Relaxed structures from a DFT study of interstitial Li in HfO2 (Pca21)

They can include metastable forms and reference structures, such as a clean host or a free molecule. Learned potentials proposed many of the starting structures, and made any amorphous part.

A periodic cell (Hf32LiO64, charge +1), relaxed in DD-RSH-CAM:
97
Lattice="10.4923 0 0 5.2462 -10.0601 0 5.2462 0 -10.1175" pbc="T T T"
Hf 10.645 -8.871 -10.088
Hf 16.102 -8.894 -10.102
Hf 18.55 -6.176 -10.098
Hf 15.92 -3.855 -10.104
Hf 10.657 -3.829 -10.096
Hf 8.037 -1.223 -10.09
Hf 13.321 -1.197 -10.102
Li 13.718 -8.564 -9.996
O 14.58 -9.845 -8.869
O 14.523 -4.855 -8.853
O 6.731 -0.112 -8.853
O 19.815 -9.893 -8.831
O 11.902 -5.177 -8.838
O 17.154 -5.195 -8.846
O 9.286 -4.839 -8.843
O 11.97 -0.161 -8.844
O 13.799 -7.268 -8.41
O 11.195 -7.871 -8.287
O 16.503 -7.866 -8.319
O 8.595 -7.205 -8.32
O 5.984 -2.824 -8.337
O 11.214 -2.823 -8.317
O 8.59 -2.174 -8.316
O 13.847 -2.184 -8.307
Hf 10.316 -6.202 -7.562
Hf 15.56 -6.22 -7.595
Hf 7.7 -3.856 -7.568
Hf 12.939 -3.831 -7.553
Hf 5.086 -1.182 -7.559
Hf 10.322 -1.158 -7.576
Hf 12.923 -8.863 -7.474
Hf 18.227 -8.871 -7.542
O 9.073 -9.891 -6.294
O 14.309 -9.901 -6.307
O 6.434 -5.217 -6.327
O 11.692 -5.204 -6.309
O 9.062 -4.855 -6.309
O 14.317 -4.861 -6.326
O 6.436 -0.171 -6.304
O 11.691 -0.171 -6.322
O 14.98 -7.244 -5.852
O 7.147 -7.883 -5.769
O 9.76 -7.215 -5.782
O 7.141 -2.856 -5.788
O 12.393 -2.856 -5.773
O 4.521 -2.188 -5.789
O 9.77 -2.185 -5.792
O 12.374 -7.874 -5.74
Hf 15.895 -8.883 -5.057
Hf 5.406 -3.861 -5.051
Hf 10.636 -8.884 -5.018
Hf 8.031 -6.204 -5.037
Hf 13.28 -6.187 -5.037
Hf 10.644 -3.856 -5.034
Hf 8.033 -1.195 -5.036
Hf 13.276 -1.189 -5.039
O 9.267 -9.884 -3.769
O 14.529 -9.882 -3.787
O 6.656 -5.199 -3.788
O 11.897 -5.22 -3.78
O 9.281 -4.862 -3.78
O 14.525 -4.855 -3.794
O 6.656 -0.18 -3.792
O 11.894 -0.186 -3.797
O 5.958 -7.875 -3.277
O 8.587 -7.214 -3.253
O 13.847 -7.21 -3.272
O 11.207 -2.854 -3.252
O 5.963 -2.838 -3.258
O 8.592 -2.175 -3.255
O 11.204 -7.9 -3.222
O 3.341 -2.18 -3.249
Hf 7.679 -8.892 -2.558
Hf 12.978 -8.897 -2.547
Hf 5.08 -6.204 -2.513
Hf 10.319 -6.228 -2.498
Hf 12.941 -3.861 -2.526
Hf 7.698 -3.839 -2.529
Hf 5.075 -1.174 -2.512
Hf 10.337 -1.17 -2.511
O 14.336 -9.873 -1.252
O 6.454 -5.183 -1.259
O 11.7 -5.224 -1.25
O 3.836 -4.835 -1.261
O 9.09 -4.839 -1.267
O 1.206 -0.156 -1.256
O 6.499 -0.202 -1.27
O 9.046 -9.838 -1.222
O 12.452 -7.868 -0.748
O 7.136 -7.824 -0.749
O 9.746 -7.262 -0.671
O 4.543 -7.188 -0.724
O 1.913 -2.865 -0.736
O 7.17 -2.86 -0.717
O 4.54 -2.154 -0.723
O 9.796 -2.176 -0.726
Hf 8.007 -6.078 -0.003

A periodic cell (Hf32LiO64, net moment 1 μB), relaxed in DD-RSH-CAM:
97
Lattice="10.4923 0 0 5.2462 -10.0601 0 5.2462 0 -10.1175" pbc="T T T"
Hf 13.277 -6.23 -10.095
Hf 18.535 -6.228 -10.11
Hf 15.92 -3.868 -10.114
Hf 8.035 -1.171 -10.112
Hf 13.299 -1.178 -10.115
O 14.517 -9.902 -8.876
O 11.928 -5.151 -8.864
O 17.153 -5.229 -8.858
O 9.275 -4.829 -8.879
O 14.533 -4.845 -8.857
O 6.635 -0.166 -8.861
O 11.871 -0.205 -8.873
O 19.79 -9.803 -8.836
O 11.222 -7.74 -8.461
O 16.409 -7.889 -8.344
O 8.596 -7.235 -8.292
O 13.812 -7.21 -8.313
O 5.967 -2.863 -8.318
O 11.207 -2.851 -8.318
O 8.569 -2.184 -8.319
O 13.842 -2.144 -8.323
Hf 18.034 -8.9 -7.6
Hf 15.546 -6.202 -7.583
Hf 10.359 -6.062 -7.617
Hf 7.685 -3.86 -7.581
Hf 12.973 -3.82 -7.581
Hf 5.111 -1.165 -7.569
Hf 10.291 -1.184 -7.593
Hf 12.874 -8.89 -7.525
Li 9.943 -8.527 -7.497
O 9.075 -9.866 -6.36
O 14.345 -9.884 -6.32
O 6.466 -5.239 -6.338
O 11.726 -5.198 -6.325
O 9.105 -4.852 -6.341
O 14.336 -4.85 -6.329
O 11.686 -0.189 -6.338
O 6.56 -0.381 -6.234
O 9.814 -7.264 -5.919
O 7.131 -7.898 -5.804
O 15.036 -7.204 -5.788
O 7.199 -2.931 -5.756
O 12.416 -2.849 -5.789
O 4.545 -2.195 -5.796
O 9.796 -2.195 -5.794
O 12.448 -7.91 -5.746
Hf 10.734 -8.94 -5.057
Hf 8.075 -6.24 -5.094
Hf 5.441 -3.871 -5.056
Hf 13.31 -1.178 -5.062
Hf 15.885 -8.898 -5.047
Hf 13.307 -6.208 -5.044
Hf 10.684 -3.852 -5.04
Hf 8.07 -1.212 -5.04
O 9.302 -9.913 -3.814
O 14.545 -9.908 -3.782
O 6.691 -5.245 -3.81
O 11.931 -5.213 -3.794
O 9.307 -4.881 -3.812
O 14.553 -4.866 -3.8
O 6.693 -0.199 -3.757
O 11.921 -0.194 -3.816
O 5.965 -7.905 -3.262
O 11.236 -7.879 -3.255
O 8.619 -7.245 -3.329
O 13.851 -7.223 -3.27
O 5.972 -2.877 -3.257
O 11.222 -2.867 -3.257
O 3.35 -2.195 -3.27
O 8.613 -2.216 -3.24
Hf 7.72 -8.899 -2.566
Hf 12.952 -8.884 -2.514
Hf 5.092 -6.216 -2.533
Hf 10.337 -6.22 -2.528
Hf 7.713 -3.886 -2.534
Hf 12.968 -3.864 -2.517
Hf 5.094 -1.191 -2.535
Hf 10.337 -1.199 -2.521
O 9.08 -9.887 -1.287
O 14.34 -9.892 -1.263
O 6.455 -5.211 -1.267
O 11.708 -5.224 -1.267
O 3.839 -4.863 -1.27
O 9.077 -4.87 -1.268
O 1.231 -0.196 -1.285
O 6.457 -0.187 -1.264
O 7.163 -7.881 -0.793
O 4.514 -7.224 -0.767
O 12.395 -7.899 -0.716
O 9.765 -7.221 -0.749
O 1.917 -2.862 -0.73
O 7.167 -2.844 -0.74
O 4.532 -2.173 -0.738
O 9.792 -2.18 -0.718
Hf 5.437 -8.882 -0.067
Hf 10.624 -8.911 -0.026
Hf 5.43 -3.834 -0.017

A periodic cell (Hf32LiO64, charge -1), relaxed in DD-RSH-CAM:
97
Lattice="10.4923 0 0 5.2462 -10.0601 0 5.2462 0 -10.1175" pbc="T T T"
Hf 13.287 -6.184 -10.105
Hf 18.585 -6.2 -10.06
Hf 10.664 -3.841 -10.065
Hf 15.928 -3.834 -10.089
O 14.535 -9.87 -8.9
O 19.77 -9.861 -8.895
O 6.653 -0.198 -8.885
O 11.896 -0.183 -8.881
O 11.957 -5.201 -8.818
O 17.181 -5.188 -8.831
O 9.345 -4.87 -8.801
O 14.556 -4.839 -8.849
O 11.196 -7.895 -8.465
O 13.875 -7.213 -8.383
O 16.436 -7.87 -8.308
O 5.967 -2.83 -8.298
O 11.223 -2.819 -8.314
O 8.592 -2.174 -8.338
O 13.851 -2.168 -8.337
O 8.61 -7.198 -8.249
Hf 12.946 -8.873 -7.691
Hf 18.161 -8.889 -7.659
Hf 15.554 -6.184 -7.574
Hf 7.721 -3.835 -7.569
Hf 12.956 -3.846 -7.553
Hf 5.058 -1.138 -7.574
Hf 10.324 -1.145 -7.607
Hf 10.427 -6.301 -7.477
O 8.937 -9.945 -6.411
O 14.311 -9.829 -6.367
O 12.223 -7.528 -6.251
O 6.447 -5.193 -6.306
O 11.645 -5.074 -6.32
O 14.32 -4.863 -6.315
O 9.067 -4.838 -6.302
O 6.515 -0.11 -6.326
O 11.647 -0.142 -6.342
O 7.182 -7.863 -5.776
O 15.021 -7.21 -5.766
O 7.166 -2.833 -5.774
O 12.401 -2.813 -5.789
O 4.551 -2.162 -5.793
O 9.777 -2.151 -5.815
O 9.784 -7.222 -5.662
Hf 15.896 -8.89 -5.055
Li 8.686 -8.6 -5.114
Hf 10.649 -3.825 -5.051
Hf 8.064 -1.131 -5.062
Hf 8.017 -6.097 -5.046
Hf 5.403 -3.836 -5.041
Hf 13.291 -1.196 -5.048
Hf 11.148 -8.733 -4.926
Hf 13.307 -6.327 -4.949
O 9.314 -9.814 -3.865
O 14.595 -9.927 -3.809
O 6.656 -5.183 -3.774
O 11.884 -5.24 -3.786
O 9.261 -4.817 -3.786
O 14.531 -4.82 -3.78
O 11.95 -0.146 -3.818
O 6.647 -0.295 -3.741
O 8.547 -7.198 -3.297
O 11.245 -2.849 -3.269
O 3.349 -2.164 -3.255
O 8.613 -2.183 -3.268
O 5.937 -7.879 -3.244
O 5.946 -2.858 -3.237
O 13.859 -7.076 -3.081
O 11.143 -7.898 -3.01
Hf 12.979 -8.84 -2.586
Hf 5.082 -1.128 -2.552
Hf 7.711 -8.866 -2.507
Hf 5.11 -6.171 -2.484
Hf 10.3 -6.159 -2.492
Hf 12.964 -3.878 -2.522
Hf 7.69 -3.807 -2.505
Hf 10.351 -1.188 -2.524
O 9.099 -9.866 -1.296
O 14.366 -9.888 -1.305
O 11.707 -5.192 -1.25
O 9.078 -4.823 -1.256
O 1.248 -0.191 -1.293
O 6.477 -0.159 -1.268
O 6.471 -5.182 -1.226
O 3.851 -4.815 -1.226
O 7.174 -7.873 -0.754
O 4.569 -7.18 -0.701
O 9.771 -7.172 -0.725
O 1.923 -2.848 -0.734
O 7.168 -2.833 -0.722
O 4.555 -2.161 -0.72
O 9.795 -2.175 -0.74
O 12.452 -7.878 -0.625
Hf 5.411 -8.894 -0.057
Hf 10.689 -8.847 -0.037
Hf 2.821 -1.178 -0.021
Hf 8.05 -1.153 -0.022

A periodic cell (Hf32LiO64, net moment 1 μB), relaxed in DD-RSH-CAM:
97
Lattice="10.4923 0 0 5.2462 -10.0601 0 5.2462 0 -10.1175" pbc="T T T"
Hf 10.641 -8.869 -10.097
Li 13.858 -8.575 -10.095
Hf 18.559 -6.158 -10.107
Hf 13.265 -6.096 -10.115
Hf 10.665 -3.829 -10.09
Hf 15.904 -3.839 -10.105
Hf 8.029 -1.209 -10.097
Hf 13.308 -1.16 -10.097
Hf 16.267 -8.855 -9.98
O 14.548 -9.836 -8.887
O 6.694 -0.148 -8.853
O 19.809 -9.915 -8.845
O 11.901 -5.203 -8.838
O 17.146 -5.21 -8.847
O 9.28 -4.827 -8.842
O 14.514 -4.844 -8.85
O 11.878 -0.34 -8.749
O 13.81 -7.25 -8.392
O 11.194 -7.886 -8.291
O 8.604 -7.191 -8.336
O 11.177 -2.886 -8.276
O 5.98 -2.845 -8.326
O 8.577 -2.176 -8.311
O 13.849 -2.198 -8.306
O 16.477 -7.873 -8.201
Hf 18.217 -8.898 -7.592
Hf 10.313 -6.207 -7.569
Hf 15.547 -6.187 -7.571
Hf 7.699 -3.863 -7.564
Hf 12.926 -3.832 -7.556
Hf 5.087 -1.19 -7.566
Hf 10.306 -1.169 -7.575
Hf 12.935 -8.879 -7.525
O 9.093 -9.903 -6.323
O 14.319 -9.893 -6.32
O 6.435 -5.207 -6.316
O 11.69 -5.213 -6.304
O 9.064 -4.857 -6.304
O 14.312 -4.856 -6.322
O 6.458 -0.189 -6.315
O 11.694 -0.179 -6.296
O 12.394 -7.883 -5.773
O 9.77 -7.215 -5.792
O 14.995 -7.22 -5.825
O 7.149 -2.856 -5.779
O 12.399 -2.86 -5.766
O 4.527 -2.19 -5.787
O 9.768 -2.189 -5.769
O 7.17 -7.888 -5.743
Hf 10.646 -8.892 -5.057
Hf 15.912 -8.872 -5.068
Hf 13.279 -1.176 -5.055
Hf 8.044 -6.216 -5.024
Hf 13.276 -6.196 -5.043
Hf 10.647 -3.864 -5.027
Hf 5.413 -3.848 -5.033
Hf 8.039 -1.186 -5.04
O 9.27 -9.873 -3.797
O 14.529 -9.877 -3.802
O 6.666 -5.196 -3.781
O 11.917 -5.211 -3.776
O 9.3 -4.87 -3.764
O 14.531 -4.847 -3.793
O 6.647 -0.185 -3.791
O 11.893 -0.192 -3.791
O 5.953 -7.873 -3.266
O 11.203 -7.886 -3.298
O 13.86 -7.208 -3.294
O 11.204 -2.842 -3.252
O 3.346 -2.172 -3.26
O 8.588 -7.21 -3.23
O 5.956 -2.836 -3.238
O 8.581 -2.17 -3.25
Hf 7.675 -8.902 -2.57
Hf 12.963 -8.877 -2.57
Hf 10.342 -6.255 -2.467
Hf 5.081 -6.196 -2.522
Hf 7.7 -3.836 -2.515
Hf 12.936 -3.844 -2.529
Hf 5.062 -1.15 -2.496
Hf 10.323 -1.159 -2.518
O 8.977 -9.916 -1.291
O 14.325 -9.841 -1.265
O 6.457 -5.19 -1.256
O 11.687 -5.161 -1.256
O 3.836 -4.825 -1.265
O 9.084 -4.836 -1.257
O 1.169 -0.147 -1.257
O 6.516 -0.174 -1.25
O 12.406 -7.714 -0.917
O 7.165 -7.853 -0.727
O 4.556 -7.177 -0.726
O 9.781 -7.248 -0.66
O 7.166 -2.854 -0.702
O 1.903 -2.843 -0.738
O 4.544 -2.16 -0.713
O 9.78 -2.162 -0.729

A periodic cell (Hf32LiO64, net moment 1 μB), relaxed in HSE06:
97
Lattice="10.4923 0 0 5.2462 -10.0601 0 5.2462 0 -10.1175" pbc="T T T"
Hf 13.279 -6.193 -10.109
Hf 18.538 -6.214 -10.09
Hf 10.65 -3.87 -10.093
Hf 15.907 -3.853 -10.1
Hf 8.041 -1.185 -10.104
O 14.523 -9.867 -8.864
O 19.754 -9.862 -8.86
O 14.522 -4.836 -8.854
O 6.639 -0.197 -8.852
O 11.886 -0.203 -8.852
O 11.907 -5.225 -8.837
O 17.149 -5.208 -8.843
O 9.291 -4.859 -8.825
O 11.192 -7.897 -8.347
O 16.435 -7.882 -8.317
O 8.578 -7.199 -8.278
O 13.85 -7.199 -8.344
O 11.193 -2.851 -8.301
O 5.945 -2.845 -8.288
O 8.572 -2.16 -8.297
O 13.829 -2.163 -8.308
Hf 12.96 -8.879 -7.637
Hf 18.166 -8.903 -7.635
Hf 15.57 -6.194 -7.588
Hf 7.696 -3.838 -7.582
Hf 12.934 -3.847 -7.595
Hf 10.322 -1.156 -7.583
Hf 5.061 -1.146 -7.561
Hf 10.341 -6.252 -7.533
O 8.994 -9.901 -6.348
O 14.333 -9.828 -6.326
O 6.462 -5.197 -6.32
O 11.696 -5.171 -6.316
O 9.093 -4.822 -6.32
O 14.336 -4.812 -6.327
O 6.523 -0.184 -6.312
O 11.674 -0.157 -6.315
O 12.416 -7.724 -5.969
O 7.162 -7.85 -5.784
O 15.054 -7.167 -5.775
O 7.177 -2.862 -5.751
O 12.406 -2.851 -5.788
O 9.793 -2.151 -5.778
O 4.555 -2.149 -5.76
O 9.788 -7.239 -5.708
Hf 13.312 -6.153 -5.057
Hf 8.021 -6.09 -5.065
Hf 10.661 -3.841 -5.053
Hf 15.889 -8.868 -5.045
Li 8.608 -8.569 -5.034
Hf 5.421 -3.83 -5.038
Hf 8.066 -1.156 -5.045
Hf 13.279 -1.206 -5.045
Hf 11.018 -8.859 -4.929
O 14.556 -9.904 -3.789
O 9.296 -9.827 -3.825
O 6.645 -5.215 -3.782
O 11.89 -5.223 -3.791
O 9.259 -4.831 -3.794
O 14.516 -4.816 -3.787
O 11.931 -0.159 -3.794
O 6.626 -0.35 -3.699
O 8.555 -7.239 -3.323
O 13.838 -7.185 -3.271
O 11.216 -2.855 -3.257
O 5.94 -7.896 -3.221
O 5.921 -2.895 -3.206
O 3.32 -2.168 -3.241
O 8.594 -2.189 -3.237
O 11.22 -7.885 -3.138
Hf 7.689 -8.883 -2.47
Hf 12.968 -8.903 -2.541
Hf 5.063 -6.204 -2.519
Hf 10.299 -6.186 -2.522
Hf 12.943 -3.868 -2.512
Hf 7.677 -3.836 -2.505
Hf 5.056 -1.17 -2.52
Hf 10.332 -1.187 -2.515
O 9.082 -9.884 -1.261
O 14.348 -9.892 -1.268
O 11.691 -5.222 -1.26
O 9.076 -4.845 -1.266
O 1.221 -0.202 -1.257
O 6.453 -5.227 -1.248
O 3.827 -4.847 -1.248
O 6.457 -0.191 -1.241
O 9.76 -7.212 -0.757
O 7.158 -7.893 -0.702
O 12.426 -7.898 -0.676
O 4.533 -7.206 -0.725
O 1.913 -2.867 -0.71
O 7.163 -2.871 -0.696
O 4.532 -2.182 -0.699
O 9.784 -2.182 -0.719
Hf 5.402 -8.895 -0.006
Hf 10.67 -8.875 -0.015
Hf 8.036 -1.174 -0.003

A periodic cell (Hf32LiO64, net moment 1 μB), relaxed in DD-RSH-CAM:
97
Lattice="10.4923 0 0 5.2462 -10.0601 0 5.2462 0 -10.1175" pbc="T T T"
Hf 10.646 -8.891 -10.116
Hf 13.276 -6.196 -10.101
Hf 18.537 -6.216 -10.082
Hf 10.647 -3.864 -10.086
Hf 15.905 -3.849 -10.092
Hf 8.039 -1.186 -10.099
Hf 13.278 -1.176 -10.114
O 14.529 -9.877 -8.861
O 19.762 -9.873 -8.857
O 14.531 -4.847 -8.851
O 11.917 -5.211 -8.835
O 17.158 -5.196 -8.839
O 9.3 -4.87 -8.823
O 6.648 -0.185 -8.85
O 11.893 -0.192 -8.85
O 11.203 -7.886 -8.356
O 13.86 -7.208 -8.353
O 16.445 -7.873 -8.325
O 8.588 -7.21 -8.289
O 5.956 -2.836 -8.297
O 11.203 -2.842 -8.311
O 8.581 -2.17 -8.309
O 13.838 -2.172 -8.319
Hf 12.963 -8.877 -7.629
Hf 18.167 -8.901 -7.629
Hf 15.573 -6.196 -7.581
Hf 7.7 -3.836 -7.573
Hf 12.936 -3.844 -7.587
Hf 5.062 -1.15 -7.554
Hf 10.323 -1.159 -7.576
Hf 10.342 -6.255 -7.525
O 8.978 -9.916 -6.35
O 14.325 -9.841 -6.324
O 6.456 -5.19 -6.314
O 11.687 -5.161 -6.314
O 9.084 -4.836 -6.315
O 14.328 -4.825 -6.324
O 6.516 -0.174 -6.308
O 11.662 -0.148 -6.316
O 12.406 -7.714 -5.976
O 7.165 -7.853 -5.785
O 15.047 -7.177 -5.785
O 7.167 -2.854 -5.76
O 12.396 -2.843 -5.797
O 4.545 -2.16 -5.771
O 9.781 -2.162 -5.788
O 9.78 -7.249 -5.719
Hf 8.019 -6.096 -5.056
Hf 15.887 -8.869 -5.038
Li 8.612 -8.575 -5.036
Hf 13.313 -6.158 -5.049
Hf 5.419 -3.829 -5.031
Hf 10.658 -3.838 -5.046
Hf 8.063 -1.16 -5.038
Hf 13.276 -1.209 -5.038
Hf 11.02 -8.855 -4.922
O 14.563 -9.915 -3.786
O 9.302 -9.836 -3.828
O 6.655 -5.203 -3.779
O 11.9 -5.21 -3.788
O 9.268 -4.844 -3.791
O 14.526 -4.827 -3.784
O 11.94 -0.148 -3.794
O 6.632 -0.341 -3.691
O 8.564 -7.25 -3.334
O 13.85 -7.191 -3.277
O 11.226 -2.845 -3.267
O 3.331 -2.176 -3.252
O 5.948 -7.886 -3.232
O 5.931 -2.886 -3.217
O 8.603 -2.199 -3.247
O 11.23 -7.872 -3.142
Hf 7.689 -8.88 -2.467
Hf 12.97 -8.898 -2.534
Hf 5.067 -6.206 -2.511
Hf 10.301 -6.187 -2.512
Hf 12.945 -3.863 -2.505
Hf 7.679 -3.832 -2.498
Hf 5.059 -1.169 -2.516
Hf 10.333 -1.19 -2.507
O 9.072 -9.893 -1.261
O 14.339 -9.903 -1.264
O 11.682 -5.207 -1.257
O 9.066 -4.856 -1.263
O 1.212 -0.188 -1.256
O 6.444 -5.213 -1.245
O 3.818 -4.857 -1.245
O 6.448 -0.178 -1.238
O 9.749 -7.22 -0.766
O 7.148 -7.883 -0.714
O 12.417 -7.888 -0.684
O 4.524 -7.215 -0.734
O 1.902 -2.856 -0.721
O 7.152 -2.86 -0.707
O 4.522 -2.19 -0.71
O 9.773 -2.191 -0.728
Hf 10.666 -8.872 -0.009
